Relaxed structures: ScHfFe4

In ScHfFe4, every Sc atom was replaced by Ti, Y or Zr. Each began in the structure of ScHfFe4, and the atoms and the lattice relaxed within its symmetry.

YHfFe4 (F-43m), spin-polarized, relaxed in PBEsol (VASP):
{"group": "F-43m", "cell": {"a": 7.001}, "sites": [["Fe", "16e", 0.1243, 0.1243, 0.3757], ["Hf", "4d", 0.25, 0.25, 0.75], ["Y", "4a", 0, 0, 0]]}

YHfFe4 (F-43m), held on the lattice of ScHfFe4, spin-polarized, relaxed in PBEsol (VASP):
{"group": "F-43m", "cell": {"a": 6.857}, "sites": [["Fe", "16e", 0.1244, 0.1244, 0.6244], ["Hf", "4c", 0.25, 0.25, 0.25], ["Y", "4a", 0, 0, 0]]}
